Relaxed structures: Tl2CdZnF6

Biaxial strain was applied to Tl2CdZnF6 in the (001) plane. Positive strain is tensile. The atoms and the rest of the lattice relaxed, so that the only stress is the imposed one.

Tl2CdZnF6 (P4/mmm), relaxed in PBEsol (our DFT code):
{"group": "P4/mmm", "cell": {"a": 4.291, "c": 8.446}, "sites": [["Cd", "1c", 0.5, 0.5, 0], ["F", "2e", 0, 0.5, 0.5], ["F", "2f", 0, 0.5, 0], ["F", "2h", 0.5, 0.5, 0.27], ["Tl", "2g", 0, 0, 0.2647], ["Zn", "1d", 0.5, 0.5, 0.5]]}

Tl2CdZnF6 (P4/mmm), relaxed in LDA (GPAW):
{"group": "P4/mmm", "cell": {"a": 4.208, "c": 8.268}, "sites": [["Cd", "1c", 0.5, 0.5, 0], ["F", "2e", 0, 0.5, 0.5], ["F", "2f", 0, 0.5, 0], ["F", "2h", 0.5, 0.5, 0.2699], ["Tl", "2g", 0, 0, 0.2637], ["Zn", "1d", 0.5, 0.5, 0.5]]}

Tl2CdZnF6 (P4/mmm), relaxed in r2SCAN+SOC (our DFT code):
{"group": "P4/mmm", "cell": {"a": 4.298, "c": 8.453}, "sites": [["Cd", "1c", 0.5, 0.5, 0], ["F", "2e", 0, 0.5, 0.5], ["F", "2f", 0, 0.5, 0], ["F", "2h", 0.5, 0.5, 0.2703], ["Tl", "2g", 0, 0, 0.2638], ["Zn", "1d", 0.5, 0.5, 0.5]]}

Tl2CdZnF6 (P4/mmm), relaxed in HSE06 (VASP):
{"group": "P4/mmm", "cell": {"a": 4.348, "c": 8.564}, "sites": [["Cd", "1c", 0.5, 0.5, 0], ["F", "2e", 0, 0.5, 0.5], ["F", "2f", 0, 0.5, 0], ["F", "2h", 0.5, 0.5, 0.2704], ["Tl", "2g", 0, 0, 0.2646], ["Zn", "1d", 0.5, 0.5, 0.5]]}

Tl2CdZnF6 (P4/mmm), relaxed in optB88-vdW (SIESTA):
{"group": "P4/mmm", "cell": {"a": 4.323, "c": 8.51}, "sites": [["Cd", "1c", 0.5, 0.5, 0], ["F", "2e", 0, 0.5, 0.5], ["F", "2f", 0, 0.5, 0], ["F", "2h", 0.5, 0.5, 0.2686], ["Tl", "2g", 0, 0, 0.2632], ["Zn", "1d", 0.5, 0.5, 0.5]]}

Tl2CdZnF6 (P4/mmm), -1.2% biaxial strain in the (001) plane, relaxed in r2SCAN (our DFT code):
{"group": "P4/mmm", "cell": {"a": 4.248, "c": 8.538}, "sites": [["Cd", "1c", 0.5, 0.5, 0], ["F", "2e", 0, 0.5, 0.5], ["F", "2f", 0, 0.5, 0], ["F", "2h", 0.5, 0.5, 0.2705], ["Tl", "2g", 0, 0, 0.2635], ["Zn", "1d", 0.5, 0.5, 0.5]]}

Tl2CdZnF6 (P4/mmm), -1.2% biaxial strain in the (001) plane, relaxed in PBEsol (our DFT code):
{"group": "P4/mmm", "cell": {"a": 4.239, "c": 8.53}, "sites": [["Cd", "1c", 0.5, 0.5, 0], ["F", "2e", 0, 0.5, 0.5], ["F", "2f", 0, 0.5, 0], ["F", "2h", 0.5, 0.5, 0.2702], ["Tl", "2g", 0, 0, 0.2645], ["Zn", "1d", 0.5, 0.5, 0.5]]}

Tl2CdZnF6 (P4/mmm), -1.2% biaxial strain in the (001) plane, relaxed in r2SCAN+SOC (our DFT code):
{"group": "P4/mmm", "cell": {"a": 4.247, "c": 8.536}, "sites": [["Cd", "1c", 0.5, 0.5, 0], ["F", "2e", 0, 0.5, 0.5], ["F", "2f", 0, 0.5, 0], ["F", "2h", 0.5, 0.5, 0.2705], ["Tl", "2g", 0, 0, 0.2636], ["Zn", "1d", 0.5, 0.5, 0.5]]}

Tl2CdZnF6 (P4/mmm), -1.2% biaxial strain in the (001) plane, relaxed in HSE06 (VASP):
{"group": "P4/mmm", "cell": {"a": 4.296, "c": 8.65}, "sites": [["Cd", "1c", 0.5, 0.5, 0], ["F", "2e", 0, 0.5, 0.5], ["F", "2f", 0, 0.5, 0], ["F", "2h", 0.5, 0.5, 0.2708], ["Tl", "2g", 0, 0, 0.2645], ["Zn", "1d", 0.5, 0.5, 0.5]]}

Tl2CdZnF6 (P4/mmm), -1.2% biaxial strain in the (001) plane, relaxed in optB88-vdW (SIESTA):
{"group": "P4/mmm", "cell": {"a": 4.272, "c": 8.589}, "sites": [["Cd", "1c", 0.5, 0.5, 0], ["F", "2e", 0, 0.5, 0.5], ["F", "2f", 0, 0.5, 0], ["F", "2h", 0.5, 0.5, 0.2689], ["Tl", "2g", 0, 0, 0.2631], ["Zn", "1d", 0.5, 0.5, 0.5]]}

Tl2CdZnF6 (P4/mmm), +1.2% biaxial strain in the (001) plane, relaxed in r2SCAN (our DFT code):
{"group": "P4/mmm", "cell": {"a": 4.351, "c": 8.381}, "sites": [["Cd", "1c", 0.5, 0.5, 0], ["F", "2e", 0, 0.5, 0.5], ["F", "2f", 0, 0.5, 0], ["F", "2h", 0.5, 0.5, 0.27], ["Tl", "2g", 0, 0, 0.2639], ["Zn", "1d", 0.5, 0.5, 0.5]]}

Tl2CdZnF6 (P4/mmm), +1.2% biaxial strain in the (001) plane, relaxed in PBEsol (our DFT code):
{"group": "P4/mmm", "cell": {"a": 4.342, "c": 8.37}, "sites": [["Cd", "1c", 0.5, 0.5, 0], ["F", "2e", 0, 0.5, 0.5], ["F", "2f", 0, 0.5, 0], ["F", "2h", 0.5, 0.5, 0.2698], ["Tl", "2g", 0, 0, 0.265], ["Zn", "1d", 0.5, 0.5, 0.5]]}

Tl2CdZnF6 (P4/mmm), +1.2% biaxial strain in the (001) plane, relaxed in r2SCAN+SOC (our DFT code):
{"group": "P4/mmm", "cell": {"a": 4.35, "c": 8.378}, "sites": [["Cd", "1c", 0.5, 0.5, 0], ["F", "2e", 0, 0.5, 0.5], ["F", "2f", 0, 0.5, 0], ["F", "2h", 0.5, 0.5, 0.27], ["Tl", "2g", 0, 0, 0.2641], ["Zn", "1d", 0.5, 0.5, 0.5]]}

Tl2CdZnF6 (P4/mmm), +1.2% biaxial strain in the (001) plane, relaxed in HSE06 (VASP):
{"group": "P4/mmm", "cell": {"a": 4.4, "c": 8.486}, "sites": [["Cd", "1c", 0.5, 0.5, 0], ["F", "2e", 0, 0.5, 0.5], ["F", "2f", 0, 0.5, 0], ["F", "2h", 0.5, 0.5, 0.2701], ["Tl", "2g", 0, 0, 0.2648], ["Zn", "1d", 0.5, 0.5, 0.5]]}

Tl2CdZnF6 (P4/mmm), +1.2% biaxial strain in the (001) plane, relaxed in optB88-vdW (SIESTA):
{"group": "P4/mmm", "cell": {"a": 4.375, "c": 8.438}, "sites": [["Cd", "1c", 0.5, 0.5, 0], ["F", "2e", 0, 0.5, 0.5], ["F", "2f", 0, 0.5, 0], ["F", "2h", 0.5, 0.5, 0.2683], ["Tl", "2g", 0, 0, 0.2631], ["Zn", "1d", 0.5, 0.5, 0.5]]}

Tl2CdZnF6 (P4/mmm), +2.4% biaxial strain in the (001) plane, relaxed in r2SCAN (our DFT code):
{"group": "P4/mmm", "cell": {"a": 4.403, "c": 8.313}, "sites": [["Cd", "1c", 0.5, 0.5, 0], ["F", "2e", 0, 0.5, 0.5], ["F", "2f", 0, 0.5, 0], ["F", "2h", 0.5, 0.5, 0.2698], ["Tl", "2g", 0, 0, 0.2641], ["Zn", "1d", 0.5, 0.5, 0.5]]}

Tl2CdZnF6 (P4/mmm), +2.4% biaxial strain in the (001) plane, relaxed in PBEsol (our DFT code):
{"group": "P4/mmm", "cell": {"a": 4.394, "c": 8.3}, "sites": [["Cd", "1c", 0.5, 0.5, 0], ["F", "2e", 0, 0.5, 0.5], ["F", "2f", 0, 0.5, 0], ["F", "2h", 0.5, 0.5, 0.2695], ["Tl", "2g", 0, 0, 0.2653], ["Zn", "1d", 0.5, 0.5, 0.5]]}

Tl2CdZnF6 (P4/mmm), +2.4% biaxial strain in the (001) plane, relaxed in LDA (GPAW):
{"group": "P4/mmm", "cell": {"a": 4.309, "c": 8.124}, "sites": [["Cd", "1c", 0.5, 0.5, 0], ["F", "2e", 0, 0.5, 0.5], ["F", "2f", 0, 0.5, 0], ["F", "2h", 0.5, 0.5, 0.2695], ["Tl", "2g", 0, 0, 0.2643], ["Zn", "1d", 0.5, 0.5, 0.5]]}

Tl2CdZnF6 (P4/mmm), +2.4% biaxial strain in the (001) plane, relaxed in r2SCAN+SOC (our DFT code):
{"group": "P4/mmm", "cell": {"a": 4.401, "c": 8.31}, "sites": [["Cd", "1c", 0.5, 0.5, 0], ["F", "2e", 0, 0.5, 0.5], ["F", "2f", 0, 0.5, 0], ["F", "2h", 0.5, 0.5, 0.2698], ["Tl", "2g", 0, 0, 0.2643], ["Zn", "1d", 0.5, 0.5, 0.5]]}

Tl2CdZnF6 (P4/mmm), +2.4% biaxial strain in the (001) plane, relaxed in HSE06 (VASP):
{"group": "P4/mmm", "cell": {"a": 4.453, "c": 8.415}, "sites": [["Cd", "1c", 0.5, 0.5, 0], ["F", "2e", 0, 0.5, 0.5], ["F", "2f", 0, 0.5, 0], ["F", "2h", 0.5, 0.5, 0.2699], ["Tl", "2g", 0, 0, 0.2649], ["Zn", "1d", 0.5, 0.5, 0.5]]}

Tl2CdZnF6 (P4/mmm), +2.4% biaxial strain in the (001) plane, relaxed in optB88-vdW (SIESTA):
{"group": "P4/mmm", "cell": {"a": 4.427, "c": 8.367}, "sites": [["Cd", "1c", 0.5, 0.5, 0], ["F", "2e", 0, 0.5, 0.5], ["F", "2f", 0, 0.5, 0], ["F", "2h", 0.5, 0.5, 0.2683], ["Tl", "2g", 0, 0, 0.2633], ["Zn", "1d", 0.5, 0.5, 0.5]]}

Tl2CdZnF6 (P4/mmm), +2.4% biaxial strain in the (001) plane, other dimensions held, relaxed in r2SCAN (our DFT code):
{"group": "P4/mmm", "cell": {"a": 4.403, "c": 8.456}, "sites": [["Cd", "1c", 0.5, 0.5, 0], ["F", "2e", 0, 0.5, 0.5], ["F", "2f", 0, 0.5, 0], ["F", "2h", 0.5, 0.5, 0.271], ["Tl", "2g", 0, 0, 0.2656], ["Zn", "1d", 0.5, 0.5, 0.5]]}

Tl2CdZnF6 (P4/mmm), +2.4% biaxial strain in the (001) plane, other dimensions held, relaxed in PBEsol (our DFT code):
{"group": "P4/mmm", "cell": {"a": 4.394, "c": 8.446}, "sites": [["Cd", "1c", 0.5, 0.5, 0], ["F", "2e", 0, 0.5, 0.5], ["F", "2f", 0, 0.5, 0], ["F", "2h", 0.5, 0.5, 0.2708], ["Tl", "2g", 0, 0, 0.267], ["Zn", "1d", 0.5, 0.5, 0.5]]}

Tl2CdZnF6 (P4/mmm), +2.4% biaxial strain in the (001) plane, other dimensions held, relaxed in r2SCAN+SOC (our DFT code):
{"group": "P4/mmm", "cell": {"a": 4.401, "c": 8.453}, "sites": [["Cd", "1c", 0.5, 0.5, 0], ["F", "2e", 0, 0.5, 0.5], ["F", "2f", 0, 0.5, 0], ["F", "2h", 0.5, 0.5, 0.2711], ["Tl", "2g", 0, 0, 0.2658], ["Zn", "1d", 0.5, 0.5, 0.5]]}

Tl2CdZnF6 (P4/mmm), +2.4% biaxial strain in the (001) plane, other dimensions held, relaxed in HSE06 (VASP):
{"group": "P4/mmm", "cell": {"a": 4.453, "c": 8.565}, "sites": [["Cd", "1c", 0.5, 0.5, 0], ["F", "2e", 0, 0.5, 0.5], ["F", "2f", 0, 0.5, 0], ["F", "2h", 0.5, 0.5, 0.2713], ["Tl", "2g", 0, 0, 0.2666], ["Zn", "1d", 0.5, 0.5, 0.5]]}

Tl2CdZnF6 (P4/mmm), +2.4% biaxial strain in the (001) plane, other dimensions held, relaxed in optB88-vdW (SIESTA):
{"group": "P4/mmm", "cell": {"a": 4.427, "c": 8.51}, "sites": [["Cd", "1c", 0.5, 0.5, 0], ["F", "2e", 0, 0.5, 0.5], ["F", "2f", 0, 0.5, 0], ["F", "2h", 0.5, 0.5, 0.2691], ["Tl", "2g", 0, 0, 0.2648], ["Zn", "1d", 0.5, 0.5, 0.5]]}
